Relaxed structures: PbCl2

In a sheet of PbCl2, every Pb atom was replaced by Cd or Sn. Each began in the structure of PbCl2, and the atoms and the in-plane lattice relaxed within its symmetry.

A sheet of SnCl2, unstable to distortion according to a learned potential, relaxed in PBE (VASP):
3
Lattice="4.2874 0 0 -2.1437 3.713 0 0 0 15.9311" pbc="T T F"
Cl 0 2.475 6.471
Sn 2.144 1.238 7.966
Cl 0 0 9.46

A sheet of SnCl2, held on the lattice of PbCl2, relaxed in PBE (VASP):
3
Lattice="4.3861 0 0 -2.1931 3.7985 0 0 0 16.3539" pbc="T T F"
Cl 0 2.532 6.747
Sn 2.193 1.266 8.177
Cl 0 0 9.606
